Monoclinic Rb6GaBAs4 from first principles

Rb6GaBAs4 was built from Cs3BAs2 (C2/c) by replacing 50% of the B by Ga in an ordered pattern, then replacing Cs by Rb.

How was it computed?
We optimised the atoms and lattice with plane-wave HSE06 in VASP, keeping the symmetry. For comparison we relaxed it with r2SCAN (VASP).

Computing times, on virtual CPUs of a shared Intel Xeon server
Method | k-points | One run
HSE06 (VASP) | 2×2×2 | 4.9 min on 6 CPUs
r2SCAN (VASP) | 4×4×3 | 6.5 min on 2 CPUs
r2SCAN+D3(BJ) (VASP) | 4×4×3 | 7.3 min on 2 CPUs
M08-SO (VASP) | 2×2×2 | 2.6 min on 12 CPUs
One run is the wall time to compute the 12-atom cell from scratch, at fixed geometry with those k-points, plus any analysis of its bands, orbitals and charges, which differs between methods. Semilocal runs correct the energies, forces and stresses of HSE06 (VASP) for a coarse k-mesh, and a single run's time leaves them out.

The HSE06 k-mesh is coarse, which can put its gap about 0.05 eV off.

Where are the atoms?
The crystal is monoclinic (C2). Its primitive cell in extended XYZ format, in Å:
12
Lattice="5.4638 -4.8702 0.2385 5.4638 4.8702 0.2385 -3.3568 0 8.5821" pbc="T T T"
Ga 4.625 2.756 2.384
B 2.946 -2.766 6.675
As 4.662 -2.733 5.906
As 2.522 2.653 3.138
As 1.23 -2.733 7.444
As 6.727 2.653 1.63
Rb 4.625 -3.325 2.384
Rb 2.946 3.523 6.675
Rb 4.201 -0.44 8.713
Rb 3.118 0.425 0.198
Rb 1.692 -0.44 4.637
Rb 6.131 0.425 4.57

What does the calculation predict?
Method | Band gap (eV) | Formation energy (eV/atom) | Volume per atom (Å³) | Harmonic-mean electron mass (m_e)
HSE06 | 1.71 | −0.423 | 38.71 | 0.338
r2SCAN | 1.52 | −0.523 | 37.97 | 0.356

In HSE06 the gap is indirect; the valence edge is mainly As p; the conduction edge is mainly As s and Rb s. M08-SO typically makes a semiconductor's gap 1.7 eV too wide. The hybrid M08-SO in the program VASP disagrees on the band gap, giving 2.68 eV. LDA in the program VASP disagrees on the band gap, giving 0.86 eV. TASK in the program GPAW has no result, as it didn't converge within the allowed steps.

What is known of its stability?
At 0 K, the machine-learned potential PET-MAD-S 1.6+D3(BJ) finds almost no stiffness against one strain.